Relaxed structures: V2GaC

In V2GaC, one V atom in 16 was replaced by Mg, Ru or Au. All runs used one cell of 32 atoms, in which the atoms and the lattice relaxed.

Mg substituting for V in V2GaC (P63/mmc), 1 in 16, relaxed in r2SCAN:
{"group": "P3m1", "cell": {"a": 5.845, "c": 12.894}, "sites": [["C", "1b", "1/3", "2/3", 0.0014], ["C", "1b", "1/3", "2/3", 0.4997], ["C", "3d", 0.333, 0.1665, 0.001], ["C", "3d", 0.3408, 0.1704, 0.4964], ["Ga", "1a", 0, 0, 0.2493], ["Ga", "1c", "2/3", "1/3", 0.7489], ["Ga", "3d", 0.0032, 0.5016, 0.2487], ["Ga", "3d", 0.1729, 0.3457, 0.7544], ["Mg", "1a", 0, 0, 0.5973], ["V", "1a", 0, 0, 0.915], ["V", "1c", "2/3", "1/3", 0.0871], ["V", "1c", "2/3", "1/3", 0.4071], ["V", "3d", 0.1661, 0.3322, 0.413], ["V", "3d", 0.1662, 0.3324, 0.0861], ["V", "3d", 0.5005, 0.001, 0.9166], ["V", "3d", 0.5031, 0.0062, 0.5817]]}

Mg substituting for V in V2GaC (P63/mmc), 1 in 16, relaxed in PBEsol:
{"group": "P3m1", "cell": {"a": 5.813, "c": 12.836}, "sites": [["C", "1b", "1/3", "2/3", 0.0014], ["C", "1b", "1/3", "2/3", 0.4994], ["C", "3d", 0.333, 0.1665, 0.0011], ["C", "3d", 0.3399, 0.17, 0.4964], ["Ga", "1a", 0, 0, 0.2492], ["Ga", "1c", "2/3", "1/3", 0.749], ["Ga", "3d", 0.0026, 0.5013, 0.2487], ["Ga", "3d", 0.173, 0.346, 0.7546], ["Mg", "1a", 0, 0, 0.5977], ["V", "1a", 0, 0, 0.9154], ["V", "1c", "2/3", "1/3", 0.0868], ["V", "1c", "2/3", "1/3", 0.4073], ["V", "3d", 0.1663, 0.3325, 0.086], ["V", "3d", 0.1663, 0.3325, 0.4129], ["V", "3d", 0.5005, 0.001, 0.9168], ["V", "3d", 0.503, 0.006, 0.5815]]}

Mg substituting for V in V2GaC (P63/mmc), 1 in 16, relaxed in r2SCAN+rVV10:
{"group": "P3m1", "cell": {"a": 5.83, "c": 12.865}, "sites": [["C", "1b", "1/3", "2/3", 0.0013], ["C", "1b", "1/3", "2/3", 0.4997], ["C", "3d", 0.333, 0.1665, 0.001], ["C", "3d", 0.3406, 0.1703, 0.4965], ["Ga", "1a", 0, 0, 0.2493], ["Ga", "1c", "2/3", "1/3", 0.7489], ["Ga", "3d", 0.0032, 0.5016, 0.2488], ["Ga", "3d", 0.1728, 0.3455, 0.7543], ["Mg", "1a", 0, 0, 0.5975], ["V", "1a", 0, 0, 0.9147], ["V", "1c", "2/3", "1/3", 0.0874], ["V", "1c", "2/3", "1/3", 0.407], ["V", "3d", 0.1661, 0.3323, 0.4127], ["V", "3d", 0.1663, 0.3325, 0.0865], ["V", "3d", 0.5005, 0.001, 0.9163], ["V", "3d", 0.503, 0.0061, 0.5821]]}

Ru substituting for V in V2GaC (P63/mmc), 1 in 16, relaxed in r2SCAN:
{"group": "P3m1", "cell": {"a": 5.849, "c": 12.747}, "sites": [["C", "1b", "1/3", "2/3", 0.4996], ["C", "1b", "1/3", "2/3", 0.9998], ["C", "3d", 0.334, 0.167, 0.0002], ["C", "3d", 0.3429, 0.1715, 0.4984], ["Ga", "1a", 0, 0, 0.25], ["Ga", "1c", "2/3", "1/3", 0.7499], ["Ga", "3d", 0.0028, 0.5014, 0.2501], ["Ga", "3d", 0.1674, 0.3349, 0.7501], ["Ru", "1a", 0, 0, 0.5934], ["V", "1a", 0, 0, 0.9159], ["V", "1c", "2/3", "1/3", 0.0862], ["V", "1c", "2/3", "1/3", 0.4102], ["V", "3d", 0.0025, 0.5012, 0.5852], ["V", "3d", 0.1665, 0.3331, 0.4149], ["V", "3d", 0.1668, 0.3336, 0.0858], ["V", "3d", 0.5002, 0.0004, 0.9136]]}

Ru substituting for V in V2GaC (P63/mmc), 1 in 16, relaxed in PBEsol:
{"group": "P3m1", "cell": {"a": 5.811, "c": 12.7}, "sites": [["C", "1b", "1/3", "2/3", 0.4998], ["C", "1b", "1/3", "2/3", 0.9999], ["C", "3d", 0.334, 0.167, 0.0001], ["C", "3d", 0.342, 0.171, 0.4986], ["Ga", "1a", 0, 0, 0.2499], ["Ga", "1c", "2/3", "1/3", 0.75], ["Ga", "3d", 0.0023, 0.5011, 0.25], ["Ga", "3d", 0.1673, 0.3345, 0.7503], ["Ru", "1a", 0, 0, 0.5919], ["V", "1a", 0, 0, 0.9159], ["V", "1c", "2/3", "1/3", 0.086], ["V", "1c", "2/3", "1/3", 0.4105], ["V", "3d", 0.0021, 0.501, 0.5855], ["V", "3d", 0.1668, 0.3335, 0.0858], ["V", "3d", 0.1668, 0.3337, 0.4146], ["V", "3d", 0.5001, 0.0003, 0.9137]]}

Ru substituting for V in V2GaC (P63/mmc), 1 in 16, relaxed in r2SCAN+rVV10:
{"group": "P3m1", "cell": {"a": 5.832, "c": 12.725}, "sites": [["C", "1b", "1/3", "2/3", 0.4997], ["C", "1b", "1/3", "2/3", 0.9998], ["C", "3d", 0.334, 0.167, 0.0002], ["C", "3d", 0.3428, 0.1714, 0.4984], ["Ga", "1a", 0, 0, 0.25], ["Ga", "1c", "2/3", "1/3", 0.7499], ["Ga", "3d", 0.0028, 0.5014, 0.2501], ["Ga", "3d", 0.1674, 0.3349, 0.7501], ["Ru", "1a", 0, 0, 0.5935], ["V", "1a", 0, 0, 0.9156], ["V", "1c", "2/3", "1/3", 0.0866], ["V", "1c", "2/3", "1/3", 0.41], ["V", "3d", 0.0023, 0.5012, 0.5856], ["V", "3d", 0.1666, 0.3331, 0.4145], ["V", "3d", 0.1668, 0.3336, 0.0862], ["V", "3d", 0.5002, 0.0004, 0.9133]]}

Au substituting for V in V2GaC (P63/mmc), 1 in 16, relaxed in r2SCAN:
{"group": "P3m1", "cell": {"a": 5.854, "c": 12.946}, "sites": [["Au", "1a", 0, 0, 0.6226], ["C", "1b", "1/3", "2/3", 0.0013], ["C", "1b", "1/3", "2/3", 0.4971], ["C", "3d", 0.3337, 0.1669, 0.0015], ["C", "3d", 0.3441, 0.1721, 0.4923], ["Ga", "1a", 0, 0, 0.2482], ["Ga", "1c", "2/3", "1/3", 0.7497], ["Ga", "3d", 0.0054, 0.5027, 0.2475], ["Ga", "3d", 0.1788, 0.3576, 0.7565], ["V", "1a", 0, 0, 0.9183], ["V", "1c", "2/3", "1/3", 0.0866], ["V", "1c", "2/3", "1/3", 0.4038], ["V", "3d", 0.1657, 0.3315, 0.4117], ["V", "3d", 0.1665, 0.3329, 0.0859], ["V", "3d", 0.501, 0.0019, 0.9169], ["V", "3d", 0.5025, 0.0049, 0.5787]]}

Au substituting for V in V2GaC (P63/mmc), 1 in 16, relaxed in PBEsol:
{"group": "P3m1", "cell": {"a": 5.816, "c": 12.888}, "sites": [["Au", "1a", 0, 0, 0.6196], ["C", "1b", "1/3", "2/3", 0.0013], ["C", "1b", "1/3", "2/3", 0.4968], ["C", "3d", 0.3337, 0.1668, 0.0015], ["C", "3d", 0.3418, 0.1709, 0.4932], ["Ga", "1a", 0, 0, 0.2481], ["Ga", "1c", "2/3", "1/3", 0.7498], ["Ga", "3d", 0.004, 0.502, 0.2476], ["Ga", "3d", 0.1778, 0.3556, 0.7564], ["V", "1a", 0, 0, 0.9182], ["V", "1c", "2/3", "1/3", 0.0863], ["V", "1c", "2/3", "1/3", 0.4046], ["V", "3d", 0.1661, 0.3321, 0.4114], ["V", "3d", 0.1665, 0.333, 0.0859], ["V", "3d", 0.5008, 0.0016, 0.9168], ["V", "3d", 0.5023, 0.0045, 0.579]]}

Au substituting for V in V2GaC (P63/mmc), 1 in 16, relaxed in r2SCAN+rVV10:
{"group": "P3m1", "cell": {"a": 5.837, "c": 12.915}, "sites": [["Au", "1a", 0, 0, 0.6217], ["C", "1b", "1/3", "2/3", 0.0012], ["C", "1b", "1/3", "2/3", 0.4972], ["C", "3d", 0.3337, 0.1668, 0.0015], ["C", "3d", 0.3438, 0.1719, 0.4925], ["Ga", "1a", 0, 0, 0.2482], ["Ga", "1c", "2/3", "1/3", 0.7496], ["Ga", "3d", 0.0052, 0.5026, 0.2475], ["Ga", "3d", 0.1785, 0.3569, 0.7563], ["V", "1a", 0, 0, 0.9177], ["V", "1c", "2/3", "1/3", 0.087], ["V", "1c", "2/3", "1/3", 0.4038], ["V", "3d", 0.1658, 0.3315, 0.4114], ["V", "3d", 0.1665, 0.3329, 0.0862], ["V", "3d", 0.501, 0.002, 0.9164], ["V", "3d", 0.5024, 0.0047, 0.5793]]}
